Relaxed structures: Ga2AlN3

One point defect at a time was put into Ga2AlN3: N vacancy (next to 3 Al and 1 Ga); Ga vacancy (site 2 of 2); F interstitial. The perfect cell has 36 atoms. Its lattice was held, and the atoms relaxed.

A neutral N vacancy (next to 3 Al and 1 Ga) in Ga2AlN3 (P63mc), 36-atom cell, spin-polarized, relaxed in PBE (VASP):
{"group": "P31m", "cell": {"a": 5.52, "c": 15.532}, "sites": [["Al", "1a", 0, 0, 0.1675], ["Al", "2b", "1/3", "2/3", 0.1668], ["Al", "3c", 0, 0.3411, 0.6686], ["Ga", "1a", 0, 0, 0.5021], ["Ga", "1a", 0, 0, 0.8223], ["Ga", "2b", "1/3", "2/3", 0.5023], ["Ga", "2b", "1/3", "2/3", 0.8338], ["Ga", "3c", 0, 0.331, 0.001], ["Ga", "3c", 0, 0.3335, 0.3322], ["N", "1a", 0, 0, 0.0451], ["N", "1a", 0, 0, 0.3752], ["N", "2b", "1/3", "2/3", 0.0438], ["N", "2b", "1/3", "2/3", 0.3754], ["N", "2b", "1/3", "2/3", 0.7058], ["N", "3c", 0, 0.3301, 0.8732], ["N", "3c", 0, 0.332, 0.5463], ["N", "3c", 0, 0.3337, 0.2046]]}

A neutral Ga vacancy (site 2 of 2) in Ga2AlN3 (P63mc), 36-atom cell, spin-polarized, relaxed in PBE (VASP):
{"group": "P31m", "cell": {"a": 5.52, "c": 15.532}, "sites": [["Al", "1a", 0, 0, 0.1686], ["Al", "2b", "1/3", "2/3", 0.1664], ["Al", "3c", 0, 0.3338, 0.6695], ["Ga", "1a", 0, 0, 0.8326], ["Ga", "2b", "1/3", "2/3", 0.4981], ["Ga", "2b", "1/3", "2/3", 0.8339], ["Ga", "3c", 0, 0.3322, 0.0023], ["Ga", "3c", 0, 0.3364, 0.3313], ["N", "1a", 0, 0, 0.0456], ["N", "1a", 0, 0, 0.3592], ["N", "1a", 0, 0, 0.7044], ["N", "2b", "1/3", "2/3", 0.0442], ["N", "2b", "1/3", "2/3", 0.3729], ["N", "2b", "1/3", "2/3", 0.7074], ["N", "3c", 0, 0.3324, 0.8755], ["N", "3c", 0, 0.3356, 0.203], ["N", "3c", 0, 0.3708, 0.549]]}

A neutral F interstitial in Ga2AlN3 (P63mc), 36-atom cell, relaxed in PBE (VASP):
{"group": "P31m", "cell": {"a": 5.52, "c": 15.532}, "sites": [["Al", "3c", 0, 0.3334, 0.1699], ["Al", "3c", 0, 0.6789, 0.6696], ["F", "1a", 0, 0, 0.6291], ["Ga", "3c", 0, 0.328, 0.5007], ["Ga", "3c", 0, 0.3379, 0.8357], ["Ga", "3c", 0, 0.666, 0.3326], ["Ga", "3c", 0, 0.6675, 0.0055], ["N", "3c", 0, 0.3319, 0.3735], ["N", "3c", 0, 0.3339, 0.0479], ["N", "3c", 0, 0.356, 0.712], ["N", "3c", 0, 0.6535, 0.542], ["N", "3c", 0, 0.6665, 0.2057], ["N", "3c", 0, 0.6699, 0.8799]]}
